Ag3Hg3Sn2 (Pmm2)

Ag3Hg3Sn2 was modelled from Ag3Zn3Sn2 (Pmm2; itself made from Ag3Sn by substitution) by replacing Zn by Hg.

VASP relaxed the cell in PBE, with PBE PAW potentials (Ag, Sn_d, Hg), a 520 eV cutoff, Gaussian smearing of 0.1 eV. A copy was also relaxed with the machine-learned potential PET-OMAD-S.

Computing times, on virtual CPUs of a shared server
Method | k-points | One run
PBE (VASP) | 8×6×6 | 4 min on 2 CPUs
r2SCAN (VASP) | 8×6×6 | 5.6 min on 8 CPUs
PET-OMAD-S | n/a | under 1 s on 1 CPU
One run is the wall time to compute the 8-atom cell from scratch, at fixed geometry with those k-points, plus any analysis of its bands, orbitals and charges, which differs between methods.

The density of states is a broadened average over interpolated bands, and can be 20% or more from the value at the Fermi level itself.

The crystal is orthorhombic, Pmm2 (No. 25), with a = 4.642 Å, b = 6.404 Å, c = 6.255 Å. Its sites are Hg 1c (1/2, 0, 0.699), 2g (0, 0.263, 0.870); Ag 1b (0, 1/2, 0.289), 2h (1/2, 0.240, 0.172); Sn 1a (0, 0, 0.347), 1d (1/2, 1/2, 0.581).

Property | PBE | PET-OMAD-S
Formation energy (eV/atom) | 0.089 | 0.033
Volume per atom (Å³) | 23.24 | 21.04
Bulk modulus (GPa) | n/a | 57
Density of states at E_F (states/eV per atom) | 0.41 | n/a

It has no band gap in PBE.

At 0 K, PET-OMAD-S finds a vibration that is very soft or unstable. In PBE it is unstable against its elements.